Relaxed structures: Si4C3Ge

In Si4C3Ge, every Si atom was replaced by Sn or Pb. Each began in the structure of Si4C3Ge, and the atoms and the lattice relaxed within its symmetry.

Si4C3Ge (R3m), unstable to distortion according to a learned potential, relaxed in r2SCAN+rVV10:
{"group": "R3m", "cell": {"a": 3.032, "c": 40.23}, "sites": [["C", "3a", 0, 0, 0.2288], ["C", "3a", 0, 0, 0.4995], ["C", "3a", 0, 0, 0.7701], ["Ge", "3a", 0, 0, 0.0256], ["Si", "3a", 0, 0, 0.0874], ["Si", "3a", 0, 0, 0.2756], ["Si", "3a", 0, 0, 0.5462], ["Si", "3a", 0, 0, 0.8168]]}

Si4C3Ge (R3m), unstable to distortion according to a learned potential, relaxed in rVV10:
{"group": "R3m", "cell": {"a": 3.071, "c": 40.72}, "sites": [["C", "3a", 0, 0, 0.2296], ["C", "3a", 0, 0, 0.5005], ["C", "3a", 0, 0, 0.7714], ["Ge", "3a", 0, 0, 0.9745], ["Si", "3a", 0, 0, 0.1831], ["Si", "3a", 0, 0, 0.4539], ["Si", "3a", 0, 0, 0.7246], ["Si", "3a", 0, 0, 0.9123]]}

Sn4C3Ge (R3m), relaxed in r2SCAN+rVV10:
{"group": "R3m", "cell": {"a": 3.71, "c": 37.456}, "sites": [["C", "3a", 0, 0, 0.2433], ["C", "3a", 0, 0, 0.4999], ["C", "3a", 0, 0, 0.7568], ["Ge", "3a", 0, 0, 0.9977], ["Sn", "3a", 0, 0, 0.1845], ["Sn", "3a", 0, 0, 0.4414], ["Sn", "3a", 0, 0, 0.6984], ["Sn", "3a", 0, 0, 0.9279]]}

Sn4C3Ge (R3m), relaxed in rVV10:
{"group": "R3m", "cell": {"a": 3.768, "c": 38.597}, "sites": [["C", "3a", 0, 0, 0.2426], ["C", "3a", 0, 0, 0.4998], ["C", "3a", 0, 0, 0.7573], ["Ge", "3a", 0, 0, 0.9973], ["Sn", "3a", 0, 0, 0.1844], ["Sn", "3a", 0, 0, 0.4421], ["Sn", "3a", 0, 0, 0.6997], ["Sn", "3a", 0, 0, 0.9269]]}

Pb4C3Ge (R3m), unstable to distortion according to a learned potential, relaxed in r2SCAN+rVV10:
{"group": "R3m", "cell": {"a": 3.868, "c": 39.647}, "sites": [["C", "3a", 0, 0, 0.2434], ["C", "3a", 0, 0, 0.5002], ["C", "3a", 0, 0, 0.757], ["Ge", "3a", 0, 0, 0.0027], ["Pb", "3a", 0, 0, 0.0726], ["Pb", "3a", 0, 0, 0.3006], ["Pb", "3a", 0, 0, 0.5581], ["Pb", "3a", 0, 0, 0.8154]]}

Pb4C3Ge (R3m), unstable to distortion according to a learned potential, relaxed in rVV10:
{"group": "R3m", "cell": {"a": 3.939, "c": 40.982}, "sites": [["C", "3a", 0, 0, 0.2422], ["C", "3a", 0, 0, 0.4997], ["C", "3a", 0, 0, 0.7571], ["Ge", "3a", 0, 0, 0.9969], ["Pb", "3a", 0, 0, 0.1844], ["Pb", "3a", 0, 0, 0.4424], ["Pb", "3a", 0, 0, 0.7007], ["Pb", "3a", 0, 0, 0.9266]]}
